Relaxed structures: CdIn2GeO6

In CdIn2GeO6, every Cd atom was replaced by Mg or Sn. Each began in the structure of CdIn2GeO6, and the atoms and the lattice relaxed within its symmetry.

MgIn2GeO6 (R3), held on the lattice of CdIn2GeO6, relaxed in PBEsol (VASP):
{"group": "R3", "cell": {"a": 5.401, "c": 14.313}, "sites": [["Ge", "3a", 0, 0, 0.284], ["In", "3a", 0, 0, 0.4936], ["In", "3a", 0, 0, 0.9881], ["Mg", "3a", 0, 0, 0.7699], ["O", "9b", 0.0189, 0.2923, 0.3743], ["O", "9b", 0.0458, 0.7079, 0.8828]]}
